Crystal record: Fe3Co2PdNi6 (Pmm2)

The starting structure is that of Ni3Fe (Pm-3m), with 1/9 of the Ni replaced by Pd and 2/9 of the Ni replaced by Co in one ordered arrangement.

Method
PBEsol: plane-wave DFT (our DFT code), gave the structure
HSE06: hybrid DFT (our DFT code), relaxed for itself
MACE-MPA-0: machine-learned potential, relaxed for itself

Computing times, on virtual CPUs of a shared AMD EPYC server
Method | k-points | One run
PBEsol (our DFT code) | 9×9×3 | 3.2 min on 1 CPU
r2SCAN (VASP) | 9×9×3 | not given
TM (VASP) | 9×9×3 | not given
HSE06 (our DFT code) | 9×9×3 | 2.2 min on 16 CPUs
HSE12s (our DFT code) | 9×9×3 | 3.5 min on 16 CPUs
MACE-MPA-0 | n/a | under 1 s on 1 CPU
PBEsol+DMFT (w2dynamics) | 10×10×4 | not given
One run is the wall time to compute the 12-atom cell from scratch, at fixed geometry with those k-points, plus any analysis of its bands, orbitals and charges, which differs between methods. DMFT's k-points and times are for primitive cells, which can have fewer atoms, and one run covers its bands and all the iterations of its loop.

HSE06 tends to make a metal's bands too wide and its moments too large, so a GGA is often nearer to measurement. The spins were started parallel, and another order may lie lower.

Structure
data_Fe3Co2PdNi6
_symmetry_space_group_name_H-M 'Pmm2'
_symmetry_Int_Tables_number 25
_cell_length_a 3.529
_cell_length_b 3.532
_cell_length_c 10.57
_cell_angle_alpha 90
_cell_angle_beta 90
_cell_angle_gamma 90
loop_
_atom_site_label
_atom_site_fract_x
_atom_site_fract_y
_atom_site_fract_z
Fe1 0 0 0.9982
Fe2 0 0 0.6783
Fe3 0 0 0.324
Co1 0.5 0 0.8381
Co2 0.5 0.5 0.9987
Ni1 0 0.5 0.8358
Ni2 0 0.5 0.5005
Ni3 0.5 0.5 0.6743
Ni4 0 0.5 0.1624
Ni5 0.5 0 0.1628
Ni6 0.5 0.5 0.3265
Pd1 0.5 0 0.5004

Stability
At 0 K, MACE-MPA-0 finds no imaginary vibration in a supercell of 48 atoms.

Properties
Method | Formation energy (eV/atom) | Spin moment per atom (μB) | Volume per atom (Å³) | Bulk modulus (GPa)
PBEsol | −0.052 | 1.28 | 10.98 | n/a
HSE06 | −0.239 | 1.53 | 11.69 | n/a
MACE-MPA-0 | −0.056 | n/a | 11.66 | 195

It has no band gap in PBEsol, and the states at the Fermi level are mainly Ni d and Co d. It has none in HSE06 either. Dynamical mean-field theory (PBEsol+DMFT in w2dynamics; U = 7.3 eV and J = 0.88 eV on Co d; U = 6.6 eV and J = 0.82 eV on Fe d; U = 8.5 eV and J = 0.93 eV on Ni d; U = 5.1 eV and J = 0.7 eV on Pd d) describes the paramagnet at 600 K. Such results depend on U and J. The paramagnet is a bad metal, in which d electrons of Fe scatter too strongly to form quasiparticles, so it has no mass enhancement. It has unscreened d moments of up to 2.6 μB.